Relaxed structures: Sc4In2AlN7

One point defect at a time was put into Sc4In2AlN7: N vacancy (next to 2 Al, 2 In and 2 Sc); Sc-on-In antisite. The perfect cell has 42 atoms. Its lattice was held, and the atoms relaxed.

Sc4In2AlN7 (C2/m), relaxed in SG4 (VASP):
{"group": "C2/m", "cell": {"a": 13.823, "b": 3.156, "c": 7.731, "beta": 111.75}, "sites": [["Al", "2a", 0, 0, 0], ["In", "4i", 0.141, 0, 0.4245], ["N", "2c", 0, 0, 0.5], ["N", "4i", 0.062, 0.5, 0.1879], ["N", "4i", 0.1406, 0, 0.9294], ["N", "4i", 0.2162, 0.5, 0.6525], ["Sc", "4i", 0.0713, 0.5, 0.7199], ["Sc", "4i", 0.2113, 0.5, 0.1394]]}

Sc4In2AlN7 (C2/m), relaxed in r2SCAN+D3(BJ)-ATM (our DFT code):
{"group": "C2/m", "cell": {"a": 13.84, "b": 3.163, "c": 7.749, "beta": 111.75}, "sites": [["Al", "2a", 0, 0, 0], ["In", "4i", 0.141, 0, 0.425], ["N", "2c", 0, 0, 0.5], ["N", "4i", 0.0624, 0.5, 0.189], ["N", "4i", 0.1401, 0, 0.9299], ["N", "4i", 0.2162, 0.5, 0.6516], ["Sc", "4i", 0.0712, 0.5, 0.7203], ["Sc", "4i", 0.2109, 0.5, 0.1397]]}

A neutral N vacancy (next to 2 Al, 2 In and 2 Sc) in Sc4In2AlN7 (C2/m), 42-atom cell, relaxed in r2SCAN (our DFT code):
41
Lattice="2.8993 0 -7.2082 -6.9367 -4.7536 -0.0205 -6.9367 4.7536 -0.0205" pbc="T T T"
N -6.241 -1.585 -6.713
N 0.817 -0.006 -6.698
N -6.119 1.59 -6.719
Sc -8.467 1.576 -6.251
Sc -8.348 -1.585 -6.227
Sc -1.531 0.008 -6.23
N -3.717 -3.138 -5.89
N -3.717 -0.031 -5.89
Sc -5.825 -3.174 -5.203
Sc -5.825 0.005 -5.203
Sc -5.932 3.169 -5.146
N -1.103 -1.585 -4.689
N -8.037 0 -4.717
N -1.1 1.585 -4.696
In -3.313 -1.585 -4.154
In -10.272 -0.089 -4.232
In -3.335 1.674 -4.212
N -5.477 -1.585 -3.622
N 1.43 -0.003 -3.583
N -5.507 1.588 -3.603
In -7.662 -1.585 -3.092
In -0.749 0.02 -3.083
In -7.685 1.564 -3.103
N -9.86 1.567 -2.566
N -9.866 -1.585 -2.475
N -2.923 0.018 -2.545
Sc -5.092 -3.16 -2.068
Sc -5.092 -0.009 -2.068
Sc -5.156 3.169 -1.994
N -7.257 -3.132 -1.403
N -7.257 -0.037 -1.403
N -7.23 3.169 -1.259
Sc -2.492 -1.585 -0.967
Sc -9.475 -0.015 -1.031
Sc -2.538 1.599 -1.011
N -4.771 -1.585 -0.519
N -11.77 0.003 -0.494
N -4.833 1.581 -0.474
Al -6.966 -4.578 -0.129
Al -6.966 1.409 -0.129
Al -6.884 -1.585 -0.042

A neutral N vacancy (next to 2 Al, 2 In and 2 Sc) in Sc4In2AlN7 (C2/m), 42-atom cell, relaxed in PBEsol (our DFT code):
41
Lattice="2.8858 0 -7.1703 -6.9094 -4.7333 -0.0225 -6.9094 4.7333 -0.0225" pbc="T T T"
N -6.213 -1.578 -6.679
N 0.796 -0.008 -6.658
N -6.113 1.585 -6.681
Sc -8.309 -1.578 -6.202
Sc -1.519 0.008 -6.201
Sc -8.429 1.57 -6.224
N -3.706 -3.129 -5.861
N -3.706 -0.026 -5.861
Sc -5.806 -3.162 -5.175
Sc -5.806 0.006 -5.175
Sc -5.918 3.156 -5.12
N -1.099 -1.578 -4.674
N -8.003 0.001 -4.706
N -1.093 1.577 -4.684
In -10.233 -0.089 -4.223
In -3.323 1.667 -4.201
In -3.302 -1.578 -4.137
N -5.459 -1.578 -3.604
N 1.424 -0.005 -3.564
N -5.485 1.583 -3.586
In -7.636 -1.578 -3.079
In -0.747 0.02 -3.062
In -7.656 1.558 -3.085
N -9.834 -1.578 -2.461
N -2.916 0.017 -2.525
N -9.826 1.56 -2.548
Sc -5.074 -3.146 -2.058
Sc -5.074 -0.009 -2.058
Sc -5.128 3.156 -1.992
N -7.228 -3.119 -1.396
N -7.228 -0.036 -1.396
N -7.196 3.156 -1.239
Sc -2.494 -1.578 -0.964
Sc -9.441 -0.011 -1.029
Sc -2.531 1.588 -1.006
N -4.742 -1.578 -0.523
N -11.708 0.002 -0.5
N -4.798 1.575 -0.478
Al -6.936 -4.574 -0.123
Al -6.936 1.419 -0.123
Al -6.874 -1.578 -0.042

A neutral N vacancy (next to 2 Al, 2 In and 2 Sc) in Sc4In2AlN7 (C2/m), 42-atom cell, relaxed in SG4 (VASP):
41
Lattice="2.8876 0 -7.1714 -6.9115 -4.7341 -0.0216 -6.9115 4.7341 -0.0216" pbc="T T T"
N -6.212 -1.578 -6.68
N 0.8 -0.007 -6.661
N -6.112 1.585 -6.683
Sc -8.318 -1.578 -6.202
Sc -1.517 0.007 -6.2
Sc -8.429 1.571 -6.222
N -3.706 -3.128 -5.862
N -3.706 -0.028 -5.862
Sc -5.808 -3.161 -5.174
Sc -5.808 0.005 -5.174
Sc -5.912 3.156 -5.124
N -1.096 -1.578 -4.673
N -8.005 0.001 -4.703
N -1.093 1.577 -4.682
In -10.232 -0.081 -4.22
In -3.321 1.66 -4.198
In -3.302 -1.578 -4.139
N -5.461 -1.578 -3.604
N 1.427 -0.005 -3.566
N -5.485 1.583 -3.588
In -7.639 -1.578 -3.077
In -0.745 0.017 -3.058
In -7.656 1.561 -3.08
N -9.837 -1.578 -2.466
N -2.918 0.017 -2.527
N -9.829 1.561 -2.549
Sc -5.078 -3.147 -2.057
Sc -5.078 -0.009 -2.057
Sc -5.128 3.156 -1.995
N -7.23 -3.12 -1.392
N -7.23 -0.036 -1.392
N -7.2 3.156 -1.243
Sc -2.497 -1.578 -0.968
Sc -9.443 -0.01 -1.027
Sc -2.532 1.588 -1.005
N -4.746 -1.578 -0.522
N -11.715 0.002 -0.499
N -4.803 1.576 -0.477
Al -6.937 -4.577 -0.119
Al -6.937 1.421 -0.119
Al -6.877 -1.578 -0.04

A neutral N vacancy (next to 2 Al, 2 In and 2 Sc) in Sc4In2AlN7 (C2/m), 42-atom cell, relaxed in r2SCAN+D3(BJ)-ATM (our DFT code):
41
Lattice="2.8922 0 -7.1887 -6.9201 -4.7443 -0.0207 -6.9201 4.7443 -0.0207" pbc="T T T"
N -6.223 -1.581 -6.696
N 0.815 -0.006 -6.68
N -6.105 1.587 -6.701
Sc -8.33 -1.581 -6.211
Sc -1.525 0.008 -6.213
Sc -8.445 1.574 -6.234
N -3.708 -3.133 -5.872
N -3.708 -0.03 -5.872
Sc -5.812 -3.168 -5.187
Sc -5.812 0.005 -5.187
Sc -5.916 3.163 -5.134
N -1.099 -1.581 -4.676
N -8.018 0 -4.704
N -1.098 1.581 -4.683
In -10.247 -0.088 -4.224
In -3.327 1.67 -4.203
In -3.305 -1.581 -4.144
N -5.465 -1.581 -3.612
N 1.428 -0.004 -3.574
N -5.492 1.585 -3.595
In -7.644 -1.581 -3.083
In -0.746 0.019 -3.071
In -7.666 1.563 -3.092
N -9.838 1.564 -2.559
N -9.844 -1.581 -2.471
N -2.918 0.018 -2.539
Sc -5.08 -3.153 -2.062
Sc -5.08 -0.009 -2.062
Sc -5.142 3.163 -1.992
N -7.24 -3.127 -1.4
N -7.24 -0.036 -1.4
N -7.213 3.163 -1.26
Sc -2.489 -1.581 -0.967
Sc -9.453 -0.013 -1.029
Sc -2.533 1.595 -1.008
N -4.759 -1.581 -0.517
N -11.742 0.003 -0.493
N -4.822 1.579 -0.472
Al -6.948 -4.571 -0.126
Al -6.948 1.409 -0.126
Al -6.874 -1.581 -0.041

A neutral Sc-on-In antisite in Sc4In2AlN7 (C2/m), 42-atom cell, relaxed in r2SCAN (our DFT code):
42
Lattice="2.8993 0 -7.2082 -6.9367 -4.7536 -0.0205 -6.9367 4.7536 -0.0205" pbc="T T T"
Al -4.038 -1.593 -7.227
Al -10.963 0 -7.23
Al -4.038 1.593 -7.227
N -6.178 -1.589 -6.732
N 0.746 0 -6.71
N -6.178 1.589 -6.732
Sc -8.451 -1.581 -6.236
Sc -1.52 0 -6.213
Sc -8.451 1.581 -6.236
N -3.719 0 -5.866
N -3.707 -3.194 -5.822
N -3.707 3.194 -5.822
Sc -5.837 -3.168 -5.218
Sc -5.835 0 -5.217
Sc -5.837 3.168 -5.218
N -1.106 -1.581 -4.699
N -8.088 0 -4.748
N -1.106 1.581 -4.699
In -3.315 -1.595 -4.155
Sc -10.251 0 -4.171
In -3.315 1.595 -4.155
N -12.36 0 -3.661
N -5.497 -1.579 -3.626
N -5.497 1.579 -3.626
In -7.675 -1.573 -3.101
In -0.7 0 -3.072
In -7.675 1.573 -3.101
N -9.881 -1.545 -2.565
N -9.881 1.545 -2.565
N -2.922 0 -2.526
Sc -5.136 -3.169 -2.033
Sc -5.145 0 -2.036
Sc -5.136 3.169 -2.033
N -7.255 -3.17 -1.379
N -7.258 0 -1.389
N -7.255 3.17 -1.379
Sc -2.519 -1.582 -1.018
Sc -9.459 0 -1.041
Sc -2.519 1.582 -1.018
N -4.791 -1.586 -0.523
N -11.733 0 -0.54
N -4.791 1.586 -0.523

A neutral Sc-on-In antisite in Sc4In2AlN7 (C2/m), 42-atom cell, relaxed in PBEsol (our DFT code):
42
Lattice="2.8858 0 -7.1703 -6.9094 -4.7333 -0.0225 -6.9094 4.7333 -0.0225" pbc="T T T"
Al -4.023 -1.588 -7.188
Al -10.923 0 -7.196
Al -4.023 1.588 -7.188
N -6.165 -1.583 -6.695
N 0.73 0 -6.672
N -6.165 1.583 -6.695
Sc -8.412 -1.574 -6.208
Sc -1.508 0 -6.182
Sc -8.412 1.574 -6.208
N -3.695 -3.183 -5.793
N -3.708 0 -5.841
N -3.695 3.183 -5.793
Sc -5.818 -3.154 -5.191
Sc -5.815 0 -5.189
Sc -5.818 3.154 -5.191
N -1.098 -1.574 -4.683
N -8.061 0 -4.737
N -1.098 1.574 -4.683
Sc -10.212 0 -4.159
In -3.302 -1.59 -4.137
In -3.302 1.59 -4.137
N -5.479 -1.571 -3.609
N -12.302 0 -3.649
N -5.479 1.571 -3.609
In -7.649 -1.565 -3.084
In -0.693 0 -3.053
In -7.649 1.565 -3.084
N -9.849 -1.534 -2.548
N -2.915 0 -2.506
N -9.849 1.534 -2.548
Sc -5.113 -3.156 -2.027
Sc -5.125 0 -2.03
Sc -5.113 3.156 -2.027
N -7.226 -3.158 -1.368
N -7.228 0 -1.378
N -7.226 3.158 -1.368
Sc -2.517 -1.576 -1.014
Sc -9.429 0 -1.038
Sc -2.517 1.576 -1.014
N -4.762 -1.58 -0.526
N -11.677 0 -0.546
N -4.762 1.58 -0.526

A neutral Sc-on-In antisite in Sc4In2AlN7 (C2/m), 42-atom cell, relaxed in SG4 (VASP):
42
Lattice="2.8876 0 -7.1714 -6.9115 -4.7341 -0.0216 -6.9115 4.7341 -0.0216" pbc="T T T"
Al -4.024 -1.589 -7.188
Al -10.926 0 -7.196
Al -4.024 1.589 -7.188
N -6.164 -1.583 -6.695
N 0.734 0 -6.674
N -6.164 1.583 -6.695
Sc -8.414 -1.575 -6.208
Sc -1.508 0 -6.182
Sc -8.414 1.575 -6.208
N -3.695 -3.183 -5.796
N -3.708 0 -5.843
N -3.695 3.183 -5.796
Sc -5.819 -3.155 -5.19
Sc -5.817 0 -5.188
Sc -5.819 3.155 -5.19
N -1.098 -1.574 -4.682
N -8.062 0 -4.734
N -1.098 1.574 -4.682
Sc -10.213 0 -4.159
In -3.302 -1.589 -4.139
In -3.302 1.589 -4.139
N -5.48 -1.572 -3.608
N -12.307 0 -3.648
N -5.48 1.572 -3.608
In -7.651 -1.566 -3.081
In -0.694 0 -3.052
In -7.651 1.566 -3.081
N -9.852 -1.535 -2.549
N -2.916 0 -2.508
N -9.852 1.535 -2.549
Sc -5.115 -3.156 -2.028
Sc -5.127 0 -2.03
Sc -5.115 3.156 -2.028
N -7.228 -3.159 -1.366
N -7.23 0 -1.374
N -7.228 3.159 -1.366
Sc -2.518 -1.576 -1.014
Sc -9.432 0 -1.036
Sc -2.518 1.576 -1.014
N -4.765 -1.58 -0.525
N -11.683 0 -0.544
N -4.765 1.58 -0.525

A neutral Sc-on-In antisite in Sc4In2AlN7 (C2/m), 42-atom cell, relaxed in r2SCAN+D3(BJ)-ATM (our DFT code):
42
Lattice="2.8922 0 -7.1887 -6.9201 -4.7443 -0.0207 -6.9201 4.7443 -0.0207" pbc="T T T"
Al -4.028 -1.589 -7.207
Al -10.937 0 -7.211
Al -4.028 1.589 -7.207
N -6.163 -1.586 -6.714
N 0.744 0 -6.692
N -6.163 1.586 -6.714
Sc -8.429 -1.578 -6.219
Sc -1.515 0 -6.196
Sc -8.429 1.578 -6.219
N -3.698 -3.188 -5.806
N -3.71 0 -5.849
N -3.698 3.188 -5.806
Sc -5.824 -3.162 -5.203
Sc -5.821 0 -5.202
Sc -5.824 3.162 -5.203
N -1.102 -1.578 -4.687
N -8.068 0 -4.734
N -1.102 1.578 -4.687
Sc -10.226 0 -4.162
In -3.307 -1.592 -4.146
In -3.307 1.592 -4.146
N -12.33 0 -3.652
N -5.484 -1.576 -3.616
N -5.484 1.576 -3.616
In -7.657 -1.57 -3.091
In -0.698 0 -3.062
In -7.657 1.57 -3.091
N -9.859 -1.542 -2.558
N -9.859 1.542 -2.558
N -2.917 0 -2.52
Sc -5.124 -3.163 -2.029
Sc -5.132 0 -2.031
Sc -5.124 3.163 -2.029
N -7.239 -3.164 -1.376
N -7.241 0 -1.386
N -7.239 3.164 -1.376
Sc -2.514 -1.579 -1.016
Sc -9.438 0 -1.038
Sc -2.514 1.579 -1.016
N -4.78 -1.583 -0.521
N -11.705 0 -0.539
N -4.78 1.583 -0.521
